Relaxed structures: In3GaS4

Sheets with different numbers of (100) layers were taken from layered In3GaS4, stacked as in the bulk. Indices refer to the conventional cell of the ordered crystal (Cm). On the hexagonal axes of the simpler crystal in which Ga and In aren't told apart, (100) is of the type {0001}. Each sheet stands free in vacuum, and its atoms and in-plane lattice relaxed.

A sheet of In3GaS4 (Cm), 1 layer, relaxed in PBE+D3(BJ) (Quantum ESPRESSO):
8
Lattice="6.5951 0 0 0 3.7958 0 0 0 18.1415" pbc="T T F"
S 5.387 1.898 6.477
S 2.29 0 6.612
Ga 3.332 1.898 7.62
In 6.558 0 7.694
In 3.321 1.898 10.272
In 6.582 0 10.471
S 2.246 0 11.551
S 5.448 1.898 11.66

A sheet of In3GaS4 (Cm), 2 layers, relaxed in PBE+D3(BJ) (Quantum ESPRESSO):
16
Lattice="6.6021 0 0 0 3.7982 0 0 0 26.1116" pbc="T T F"
S 5.389 1.899 6.47
S 2.294 0 6.61
Ga 3.336 1.899 7.619
In 6.565 0 7.681
In 3.323 1.899 10.271
In 6.592 0 10.456
S 2.243 0 11.539
S 5.461 1.899 11.64
S 4.284 0 14.475
S 1.188 1.899 14.586
Ga 2.224 0 15.6
In 5.466 1.899 15.67
In 2.212 0 18.251
In 5.484 1.899 18.446
S 1.14 1.899 19.531
S 4.345 0 19.629
